Relaxed structures: HfTa2C2

One point defect at a time was put into HfTa2C2: Ta-on-Hf antisite; Ta vacancy; C interstitial. The perfect cell has 35 atoms. Its lattice was held, and the atoms relaxed.

A neutral Ta-on-Hf antisite in HfTa2C2 (Immm), 35-atom cell, relaxed in r2SCAN:
{"group": "C2/m", "cell": {"a": 13.399, "b": 9.825, "c": 7.75, "beta": 110.15}, "sites": [["C", "4h", 0, 0.3315, 0.5], ["C", "8j", 0.0705, 0.1638, 0.2115], ["C", "8j", 0.1423, 0.3322, 0.9282], ["C", "8j", 0.215, 0.167, 0.6437], ["Hf", "4i", 0.071, 0.5, 0.7137], ["Hf", "4i", 0.1444, 0, 0.4276], ["Hf", "4i", 0.2111, 0.5, 0.1436], ["Ta", "2a", 0, 0, 0], ["Ta", "4g", 0, 0.3138, 0], ["Ta", "8j", 0.0723, 0.1815, 0.7151], ["Ta", "8j", 0.1423, 0.3142, 0.4272], ["Ta", "8j", 0.2145, 0.1822, 0.1418]]}

A neutral Ta-on-Hf antisite in HfTa2C2 (Immm), 35-atom cell, relaxed in PBEsol:
{"group": "C2/m", "cell": {"a": 13.36, "b": 9.745, "c": 7.711, "beta": 110.29}, "sites": [["C", "4h", 0, 0.3314, 0.5], ["C", "8j", 0.0705, 0.1638, 0.2115], ["C", "8j", 0.1423, 0.3322, 0.9282], ["C", "8j", 0.215, 0.1671, 0.6437], ["Hf", "4i", 0.0709, 0.5, 0.7137], ["Hf", "4i", 0.1442, 0, 0.4278], ["Hf", "4i", 0.2112, 0.5, 0.1435], ["Ta", "2a", 0, 0, 0], ["Ta", "4g", 0, 0.3144, 0], ["Ta", "8j", 0.0723, 0.1811, 0.7152], ["Ta", "8j", 0.1422, 0.3147, 0.4272], ["Ta", "8j", 0.2144, 0.1817, 0.1418]]}

A neutral Ta vacancy in HfTa2C2 (Immm), 35-atom cell, relaxed in r2SCAN:
34
Lattice="-6.4232 -4.3361 0 1.6058 -6.5041 4.9125 -1.6058 6.5041 4.9125" pbc="T T T"
Hf -0.023 -0.016 0.002
C -4.837 -4.353 1.638
C -1.596 0.003 1.644
Ta -4.831 -2.158 1.773
Ta -1.549 -2.215 1.839
Ta -6.425 -4.291 3.119
Ta -3.223 -4.34 3.051
Ta -6.427 0.013 3.094
Ta -3.208 -0.013 3.094
C -3.212 -6.504 3.267
C -3.183 -2.195 3.258
C -6.413 -2.148 3.289
C 0.007 -2.144 3.286
C -3.222 2.148 3.289
Hf -4.836 -6.507 4.909
Hf -1.587 -6.501 4.909
Hf -1.582 -2.152 4.914
Hf -4.767 -2.124 4.868
Hf -4.867 2.124 4.868
Hf -1.606 2.168 5.006
C -3.212 -6.504 6.539
C -6.326 -2.166 6.526
C -3.309 2.166 6.526
C -3.192 -2.151 6.55
C -0.01 -2.171 6.556
Ta -3.198 -4.346 6.685
Ta 0 -4.336 6.767
Ta -6.483 -0.051 6.763
Ta -0.057 0.047 6.752
Ta -3.151 0.051 6.763
Ta -4.806 -2.164 7.964
Ta -1.604 -2.213 8.031
C -4.846 -4.31 8.171
C -1.613 -0.024 8.198

A neutral Ta vacancy in HfTa2C2 (Immm), 35-atom cell, relaxed in PBEsol:
34
Lattice="-6.384 -4.3244 0 1.596 -6.4866 4.8725 -1.596 6.4866 4.8725" pbc="T T T"
C -4.808 -4.34 1.626
C -1.587 0.003 1.633
Ta -4.797 -2.154 1.756
Ta -1.544 -2.202 1.813
Ta -3.197 -4.327 3.038
Ta -6.383 -4.284 3.101
Ta -6.387 0.011 3.077
Ta -3.189 -0.011 3.077
C -3.192 -6.487 3.238
C -3.167 -2.184 3.231
C -6.375 -2.145 3.262
C 0.006 -2.149 3.252
C -3.201 2.145 3.262
Hf -4.741 -2.125 4.833
Hf -4.836 2.125 4.833
Hf -4.804 -6.497 4.867
Hf -1.58 -6.476 4.867
Hf 1.574 -6.491 4.872
Hf -1.574 -2.158 4.872
Hf -1.596 2.162 4.958
C -3.192 -6.487 6.489
C -6.301 -2.161 6.482
C -0.009 -2.166 6.505
C -3.172 -2.147 6.498
C -3.275 2.161 6.482
Ta -3.183 -4.333 6.629
Ta 0 -4.324 6.706
Ta -6.437 -0.045 6.696
Ta -3.139 0.045 6.696
Ta -0.052 0.04 6.686
Ta -4.783 -2.159 7.911
Ta -1.597 -2.202 7.973
C -4.813 -4.303 8.103
C -1.602 -0.013 8.124

A neutral C interstitial in HfTa2C2 (Immm), 35-atom cell, relaxed in r2SCAN:
{"group": "C2/m", "cell": {"a": 13.399, "b": 9.825, "c": 7.75, "beta": 110.15}, "sites": [["C", "2b", 0, 0.5, 0], ["C", "4g", 0, 0.1708, 0], ["C", "8j", 0.0733, 0.3336, 0.7148], ["C", "8j", 0.1425, 0.168, 0.4297], ["C", "8j", 0.2151, 0.3327, 0.1429], ["Hf", "2d", 0, 0.5, 0.5], ["Hf", "4i", 0.0686, 0, 0.2164], ["Hf", "4i", 0.1458, 0.5, 0.9277], ["Hf", "4i", 0.2085, 0, 0.645], ["Ta", "4h", 0, 0.1852, 0.5], ["Ta", "8j", 0.0687, 0.3272, 0.2071], ["Ta", "8j", 0.1421, 0.1839, 0.9282], ["Ta", "8j", 0.2158, 0.3163, 0.6413]]}

A neutral C interstitial in HfTa2C2 (Immm), 35-atom cell, relaxed in PBEsol:
{"group": "C2/m", "cell": {"a": 13.36, "b": 9.745, "c": 7.711, "beta": 110.29}, "sites": [["C", "2b", 0, 0.5, 0], ["C", "4g", 0, 0.1704, 0], ["C", "8j", 0.0732, 0.3335, 0.7146], ["C", "8j", 0.1423, 0.168, 0.4295], ["C", "8j", 0.2152, 0.3326, 0.143], ["Hf", "2d", 0, 0.5, 0.5], ["Hf", "4i", 0.0686, 0, 0.216], ["Hf", "4i", 0.1454, 0.5, 0.9279], ["Hf", "4i", 0.2093, 0, 0.6444], ["Ta", "4h", 0, 0.1848, 0.5], ["Ta", "8j", 0.0688, 0.3271, 0.2072], ["Ta", "8j", 0.1422, 0.1835, 0.9283], ["Ta", "8j", 0.2158, 0.3169, 0.6413]]}
